Magnetic moments of NdNi2Sn2 (P4/nmm)

The starting structure is Materials Project mp-20000.

VASP relaxed the atoms and the lattice in PBE, with PBE PAW potentials (Ni_pv, Sn_d, Nd_3), a 520 eV cutoff, Gaussian smearing of 0.1 eV and 6×6×3 k-points along the computed cell's own vectors. The spins are collinear and spin–orbit coupling is left out, so no moment has an orbital part. An atom's moment is the part within a sphere round it, so the atoms' moments needn't add up to the cell's.

Computing times, on virtual CPUs of a shared Intel Xeon server
Method | k-points | Work | Runs | Total CPU time
PBE (VASP) | 6×6×3 | 1 cell of 10 atoms, relaxed | 6 | 2.8 h
A total includes any relaxation, mostly from another method's geometry, and further runs for band edges, spin states, other properties or references, whose cells and meshes can differ.

The 4f electrons of Nd are frozen in the core, as in Nd³⁺, so no computed moment includes theirs. By Hund's rules the free ion has 3.27 μB, from spin and orbit together, and a crystal's field can lower that. The PBE formation energy is against the pure elements, each relaxed by the same method, and has no fitted corrections. In a test on known compounds, such values lay typically 0.05 eV per atom from measured enthalpies, and over 0.18 in one case of ten. It doesn't show whether the crystal is stable against other compounds.

Net spin moment of the 10-atom cell, without the 4f electrons of Nd: PBE gives 0.00 μB
Formation energy: PBE gives −0.532 eV/atom
Volume: PBE gives 20.08 Å³ per atom

In PBE the state given has no atom with a moment of 0.1 μB or more, and no gap or one of under 0.1 eV. Its spins started with sizes of 1.5 μB on Ni. The crystal was first relaxed from a start with parallel spins, and two other patterns of signs were then tried at that geometry. Both ended with much the same moments as the first. An order that wasn't tried may lie lower. The relaxation kept the symmetry of the atoms and their starting spins. Any distortions of under 0.02 Å were then averaged out.

The crystal is tetragonal (P4/nmm). Its 10-atom cell in JSON:
{"lattice_angstrom": [[4.4386, 0.0, 0.0], [0.0, 4.4386, 0.0], [0.0, 0.0, 10.1922]], "species": ["Ni", "Ni", "Ni", "Ni", "Sn", "Sn", "Sn", "Sn", "Nd", "Nd"], "fractional": [[0.0, 0.5, 0.3715], [0.5, 0.0, 0.6285], [0.0, 0.0, 0.0], [0.5, 0.5, 0.0], [0.5, 0.0, 0.8744], [0.0, 0.5, 0.1256], [0.0, 0.0, 0.5], [0.5, 0.5, 0.5], [0.0, 0.5, 0.7617], [0.5, 0.0, 0.2383]]}

Spin moments in μB, without the 4f electrons of Nd, in the same order of atoms:
PBE: 0.00 0.00 0.00 0.00 0.00 0.00 0.00 0.00 0.00 0.00